Trigonal GeZr2S3Se3 from first principles

GeZr2S3Se3 was modelled from TiSn2S3Se3 (P3m1; itself made from SnSSe by substitution) by replacing Sn by Zr, then replacing Ti by Ge.

r2SCAN+rVV10: meta-GGA DFT (our DFT code), gave the structure
HSE06: hybrid DFT (our DFT code), at the r2SCAN+rVV10 geometry
rVV10: plane-wave DFT (our DFT code), relaxed for itself
LAK: meta-GGA DFT (VASP), at the r2SCAN+rVV10 geometry

Computing times, on virtual CPUs of a shared AMD EPYC server
Method | k-points | One run
r2SCAN+rVV10 (our DFT code) | 10×10×2 | 87 s on 1 CPU
rVV10 (our DFT code) | 10×10×2 | 37 s on 1 CPU
LAK (VASP) | 10×10×2 | not given
TASK (VASP) | 10×10×2 | not given
HSE06 (our DFT code) | 10×10×2 | 65 s on 6 CPUs
One run is the wall time to compute the 9-atom cell from scratch, at fixed geometry with those k-points, plus any analysis of its bands, orbitals and charges, which differs between methods.

The formation energy's elemental references include the S8 molecule.

Property | Method and value
Band gap (eV) | r2SCAN+rVV10 gives 0.16, HSE06 gives 0.52, rVV10 gives 0.00, LAK gives 0.42
Formation energy (eV/atom) | r2SCAN+rVV10 gives −1.213, rVV10 gives −1.052
Volume per atom (Å³) | r2SCAN+rVV10 gives 23.15, rVV10 gives 23.64
Bulk modulus (GPa) | rVV10 gives 37
Harmonic-mean electron mass (m_e) | HSE06 gives 0.432
Harmonic-mean hole mass (m_e) | HSE06 gives 0.33
Shear modulus (GPa) | rVV10 gives 20
Highest TO phonon at Γ (cm⁻¹) | r2SCAN+rVV10 gives 343, rVV10 gives 316

At 0 K, r2SCAN+rVV10 finds no imaginary vibration at the zone centre.

The crystal is trigonal, P3m1 (No. 156), with a = 3.657 Å, c = 17.983 Å. Its sites are S 1c (2/3, 1/3, 0.0852), 1c (2/3, 1/3, 0.4113), 1c (2/3, 1/3, 0.7470); Ge 1b (1/3, 2/3, 0.3372); Se 1a (0, 0, 0.2558), 1a (0, 0, 0.5759), 1a (0, 0, 0.9142); Zr 1b (1/3, 2/3, 0.0058), 1b (1/3, 2/3, 0.6676). Zr has 3 S at 2.55 and 3 Se at 2.68 Å; Ge has 3 S at 2.50 and 3 Se at 2.57 Å.